Crystal record: Ti3Pd3Ge2Si (Imm2)

This crystal was modelled from Ti3Pt3Ge2Si (Imm2; itself made from TiPtGe by substitution) by replacing Pt by Pd.

VASP relaxed the cell in r2SCAN, with PBE PAW potentials (Si, Ti_sv, Ge_d, Pd), a 500 eV cutoff, Gaussian smearing of 0.02 eV. That geometry also served for the hybrid HSE06 (VASP). A copy was also relaxed with PBEsol (Quantum ESPRESSO) and the machine-learned potential SevenNet-l3i5.

Computing times, on virtual CPUs of a shared Intel Xeon server
Method | k-points | One run
r2SCAN (VASP) | 7×7×7 | not given
r2SCAN (GPAW) | 7×7×7 | 8.3 min on 8 CPUs
PBEsol (Quantum ESPRESSO) | 7×7×7 | not given
r2SCAN+rVV10 (VASP) | 7×7×7 | not given
LMBJ (VASP) | 7×7×7 | not given
HSE06 (VASP) | 4×4×4 | not given
SevenNet-l3i5 | n/a | under 1 s on 1 CPU
PBEsol+DMFT (w2dynamics) | 8×8×8 | not given
One run is the wall time to compute the 9-atom cell from scratch, at fixed geometry with those k-points, plus any analysis of its bands, orbitals and charges, which differs between methods. DMFT's k-points and times are for primitive cells, which can have fewer atoms, and one run covers its bands and all the iterations of its loop.

The crystal is orthorhombic, Imm2 (No. 44), with a = 4.168 Å, b = 12.509 Å, c = 5.897 Å. Its sites are Si 2b (1/2, 0, 0.000); Ti 4d (0, 0.1667, 0.001), 2b (1/2, 0, 0.498); Ge 4d (0, 0.1664, 0.500); Pd 4d (0, 0.3364, 0.254), 2a (0, 0, 0.242).

Band gap (eV): r2SCAN gives 0.79, HSE06 gives 1.03, PBEsol gives 0.74
Formation energy (eV/atom): r2SCAN gives −0.692, PBEsol gives −0.682, SevenNet-l3i5 gives −0.620
Volume per atom (Å³): r2SCAN gives 17.08, PBEsol gives 16.75, SevenNet-l3i5 gives 17.49
Bulk modulus (GPa): SevenNet-l3i5 gives 132
Harmonic-mean hole mass (m_e): r2SCAN gives 0.80, PBEsol gives 0.87

In r2SCAN the gap is indirect; the valence edge is mainly Ti d; the conduction edge is mainly Ti d and Pd d. Dynamical mean-field theory (PBEsol+DMFT in w2dynamics; U = 5.1 eV and J = 0.7 eV on Pd d; U = 3.7 eV and J = 0.57 eV on Ti d) describes the paramagnet at 600 K. Such results depend on U and J, and a gap is typically 0.6 eV off. The paramagnet is an insulator, whose states are 69% Ti and Pd d just below the gap and 91% just above. It has a gap of about 0.6 eV and no large unscreened d moment.

At 0 K, SevenNet-l3i5 finds no imaginary vibration in a supercell of 36 atoms.